Relaxed structures: MgAl2C2

In MgAl2C2, every Mg atom was replaced by Ca, Sn or Pb. Each began in the structure of MgAl2C2, and the atoms and the lattice relaxed within its symmetry.

SnAl2C2 (P-3m1), unstable to distortion according to a learned potential, relaxed in PBEsol (Quantum ESPRESSO):
{"group": "P-3m1", "cell": {"a": 3.43, "c": 6.719}, "sites": [["Al", "2d", "1/3", "2/3", 0.6384], ["C", "2d", "1/3", "2/3", 0.3125], ["Sn", "1a", 0, 0, 0]]}

SnAl2C2 (P-3m1), unstable to distortion according to a learned potential, relaxed in LAK (VASP):
{"group": "P-3m1", "cell": {"a": 3.438, "c": 6.904}, "sites": [["Al", "2d", "1/3", "2/3", 0.6343], ["C", "2d", "1/3", "2/3", 0.3187], ["Sn", "1a", 0, 0, 0]]}

PbAl2C2 (P-3m1), unstable to distortion according to a learned potential, relaxed in PBEsol (Quantum ESPRESSO):
{"group": "P-3m1", "cell": {"a": 3.457, "c": 6.834}, "sites": [["Al", "2d", "1/3", "2/3", 0.6347], ["C", "2d", "1/3", "2/3", 0.3165], ["Pb", "1a", 0, 0, 0]]}

PbAl2C2 (P-3m1), unstable to distortion according to a learned potential, relaxed in LAK (VASP):
{"group": "P-3m1", "cell": {"a": 3.473, "c": 6.988}, "sites": [["Al", "2d", "1/3", "2/3", 0.6295], ["C", "2d", "1/3", "2/3", 0.3207], ["Pb", "1a", 0, 0, 0]]}
